KV8O13 (P1)

The starting structure is that of NaTi8O13 (R-3), with Ti replaced by V, and Na replaced by K.

Method
VASP relaxed the atoms and the lattice in PBE+U, with PBE PAW potentials (O, K_sv, V_pv), a 520 eV cutoff, Gaussian smearing of 0.05 eV, U = 3.25 eV on V d and 4×4×4 k-points along the computed cell's own vectors. r2SCAN was run once at that geometry, with no U, from the same starting spins. The spins are collinear and spin–orbit coupling is left out, so no moment has an orbital part. An atom's moment is the part within a sphere round it, so the atoms' moments needn't add up to the cell's. In a test, such moments on V to Ni lay typically 0.2 to 0.4 μB from measured ordered moments. In a test, a search of spin orders like the one below ended with antiparallel spins for three in four known antiferromagnets, and with parallel ones for seven in eight ferromagnets.

Computing times, on virtual CPUs of a shared Intel Xeon server
Method | k-points | Work | Runs | Total CPU time
PBE+U (VASP) | 4×4×4 | 1 cell of 22 atoms, relaxed | 30 | 33 h
r2SCAN (VASP) | 4×4×4 | 1 cell of 22 atoms, fixed geometry | 1 | 2.7 h
A total includes any relaxation, mostly from another method's geometry, and further runs for band edges, spin states, other properties or references, whose cells and meshes can differ.

The PBE+U formation energy is against the pure elements, each relaxed by the same method but with no U on V. It includes the fitted corrections of Wang et al. (2021) that the Materials Project uses: −0.687 eV for each O and −1.700 eV for each V. In a test on known compounds, such values lay typically 0.05 eV per atom from measured enthalpies, and over 0.18 in one case of ten. It doesn't show whether the crystal is stable against other compounds.

Structure
The crystal is triclinic, P1 (No. 1), with a = 6.551 Å, b = 6.583 Å, c = 6.594 Å, α = 73.7°, β = 74.0°, γ = 74.3°. These and the sites are of the conventional cell, and the computed one has 22 atoms.

Element | Site | Position | Spin moment in PBE+U (μB) | Spin moment in r2SCAN (μB)
O | 1a | 0.9987, 0.0012, 0.0007 | 0.00 | 0.00
O | 1a | 0.4146, 0.7551, 0.8277 | 0.00 | −0.02
O | 1a | 0.7525, 0.8324, 0.4144 | 0.00 | 0.00
O | 1a | 0.8246, 0.4159, 0.7585 | 0.00 | 0.00
O | 1a | 0.5665, 0.2513, 0.1782 | 0.04 | 0.06
O | 1a | 0.2471, 0.1813, 0.5764 | −0.01 | 0.01
O | 1a | 0.1739, 0.5738, 0.2507 | 0.00 | 0.00
O | 1a | 0.0422, 0.8055, 0.6534 | −0.04 | −0.04
O | 1a | 0.8033, 0.6503, 0.0495 | −0.03 | −0.04
O | 1a | 0.6515, 0.0462, 0.8053 | −0.03 | −0.04
O | 1a | 0.9668, 0.1977, 0.3435 | 0.04 | 0.05
O | 1a | 0.1970, 0.3471, 0.9611 | 0.03 | 0.04
O | 1a | 0.3460, 0.9581, 0.1962 | 0.03 | 0.04
K | 1a | 0.4989, 0.5067, 0.5076 | 0.00 | 0.00
V | 1a | 0.0537, 0.8664, 0.3280 | −1.85 | −1.74
V | 1a | 0.8700, 0.3258, 0.0538 | −1.84 | −1.73
V | 1a | 0.3253, 0.0544, 0.8656 | −1.85 | −1.74
V | 1a | 0.9458, 0.1318, 0.6740 | 1.86 | 1.79
V | 1a | 0.1303, 0.6754, 0.9467 | 1.86 | 1.80
V | 1a | 0.6741, 0.9396, 0.1306 | 1.87 | 1.81
V | 1a | 0.7363, 0.7353, 0.7397 | 1.84 | 1.71
V | 1a | 0.2707, 0.2669, 0.2611 | −1.01 | −1.07

Results
Property | Method and value
Net spin moment of the 22-atom cell | PBE+U gives 1.00 μB, r2SCAN gives 0.96 μB
Formation energy | PBE+U gives −2.473 eV/atom
Volume | PBE+U gives 11.66 Å³ per atom

In PBE+U the state given has antiparallel spins that don't cancel, and a gap at the computed k-points. Its spins started with sizes of 3 μB on V. The crystal was first relaxed from a start with parallel spins, and two other patterns of signs were then tried at that geometry. The lower lay 80 meV per atom of V below the first state, so it was relaxed in its turn and was taken further. The first had parallel spins, with a net moment of 15.00 μB for this cell. An order that wasn't tried may lie lower. While the symmetry was kept, the lowest of these states had partly filled d levels and no gap. So it was relaxed again with no symmetry, which lets the d orbitals fill otherwise. That lowered it by 24 meV per atom, and gave the structure and values here. The orders weren't compared again. Any distortions of under 0.02 Å were then averaged out. The crystal started in the space group R-3 and ended in P1. That change may belong to this one state at 0 K, and need not be seen in a sample.